Crystal record: K2Pb2Si2O7 (P-3)

The starting structure is that of K2Pb2Ge2O7 (P-3), with Ge replaced by Si.

We optimised the atoms and lattice with plane-wave PBE in GPAW, keeping the symmetry. We then ran the hybrid HSE06+D3(BJ) (VASP) on the result. For comparison we relaxed it with the machine-learned potential MACE-MPA-0.

Computing times, on virtual CPUs of a shared server
Method | k-points | One run
PBE (GPAW) | 5×5×3 | 4.8 min on 2 CPUs
r2SCAN (VASP) | 5×5×3 | not given
HSE06+D3(BJ) (VASP) | 3×3×2 | not given
MACE-MPA-0 | n/a | under 1 s on 1 CPU
One run is the wall time to compute the 13-atom cell from scratch, at fixed geometry with those k-points, plus any analysis of its bands, orbitals and charges, which differs between methods.

Spin-orbit coupling is left out of the properties listed below, though the crystal holds Pb. In PBE, the conduction edge lies off the points of symmetry and was only roughly located, which at times puts the electron mass 10% or more off.

{"space_group": "P-3 (No. 147)", "abc_angstrom": [5.735, 5.735, 7.855], "angles": [90, 90, 120], "sites": [["O", "6g", 0.3127, 0.1924, 0.2187], ["O", "1b", 0, 0, 0.5], ["Si", "2c", 0, 0, 0.2851], ["K", "2d", 0.3333, 0.6667, 0.0808], ["Pb", "2d", 0.6667, 0.3333, 0.3888]]}

Property | Method and value
Band gap (eV) | PBE gives 3.15, HSE06+D3(BJ) gives 4.30
Formation energy (eV/atom) | PBE gives −2.086, MACE-MPA-0 gives −2.273
Volume per atom (Å³) | PBE gives 17.21, MACE-MPA-0 gives 17.43
Bulk modulus (GPa) | PBE gives 40, MACE-MPA-0 gives 41
Harmonic-mean electron mass (m_e) | PBE gives 0.561
Shear modulus (GPa) | PBE gives 21, MACE-MPA-0 gives 21

In PBE the gap is indirect; the valence edge is mainly O p.

The measured lattice constant a is 5.63 Å (McMurdie, 1941), while PBE gives 5.735 Å. The measured lattice constant c is 7.59 Å (McMurdie, 1941), while PBE gives 7.855 Å. The measured volume per atom is 16.03 Å³ (McMurdie, 1941), while PBE gives 17.21 Å³.

At 0 K, PBE finds no imaginary vibration at the zone centre.